Relaxed structures: MgCuSb

One point defect at a time was put into strained MgCuSb: Cu vacancy; Sb vacancy; Cu-on-Sb antisite. The perfect cell has 24 atoms. Its lattice was held, and the atoms relaxed.

MgCuSb (I-4m2), under -1.5% of biaxial strain in the (001) plane, relaxed in PBEsol (VASP):
{"group": "I-4m2", "cell": {"a": 4.295, "c": 6.25}, "sites": [["Cu", "2d", 0, 0.5, 0.75], ["Mg", "2b", 0, 0, 0.5], ["Sb", "2a", 0, 0, 0]]}

A neutral Cu vacancy in MgCuSb (I-4m2), under -1.5% of biaxial strain in the (001) plane, 24-atom cell, relaxed in PBEsol (VASP):
{"group": "I-4m2", "cell": {"a": 8.59, "c": 12.5}, "sites": [["Cu", "2d", 0, 0.5, 0.75], ["Cu", "4e", 0, 0, 0.2495], ["Cu", "8g", 0.247, 0.247, 0], ["Mg", "8i", 0, 0.2496, 0.6239], ["Mg", "8i", 0, 0.2699, 0.1374], ["Sb", "8i", 0, 0.2474, 0.8754], ["Sb", "8i", 0, 0.2499, 0.3762]]}

A neutral Sb vacancy in MgCuSb (I-4m2), under -1.5% of biaxial strain in the (001) plane, 24-atom cell, relaxed in PBEsol (VASP):
{"group": "I-4m2", "cell": {"a": 8.59, "c": 12.5}, "sites": [["Cu", "8i", 0, 0.2484, 0.3772], ["Cu", "8i", 0, 0.2587, 0.8694], ["Mg", "2c", 0, 0.5, 0.25], ["Mg", "2d", 0, 0.5, 0.75], ["Mg", "4e", 0, 0, 0.2442], ["Mg", "8g", 0.2389, 0.2389, 0], ["Sb", "2b", 0, 0, 0.5], ["Sb", "4f", 0, 0.5, 0.5004], ["Sb", "8h", 0.2486, 0.2514, 0.25]]}

A neutral Cu-on-Sb antisite in MgCuSb (I-4m2), under -1.5% of biaxial strain in the (001) plane, 24-atom cell, relaxed in PBEsol (VASP):
{"group": "I-4m2", "cell": {"a": 8.59, "c": 12.5}, "sites": [["Cu", "2a", 0, 0, 0], ["Cu", "8i", 0, 0.2475, 0.3761], ["Cu", "8i", 0, 0.2497, 0.875], ["Mg", "2c", 0, 0.5, 0.25], ["Mg", "2d", 0, 0.5, 0.75], ["Mg", "4e", 0, 0, 0.2403], ["Mg", "8g", 0.2396, 0.2396, 0], ["Sb", "2b", 0, 0, 0.5], ["Sb", "4f", 0, 0.5, 0.5001], ["Sb", "8h", 0.25, 0.25, 0.25]]}
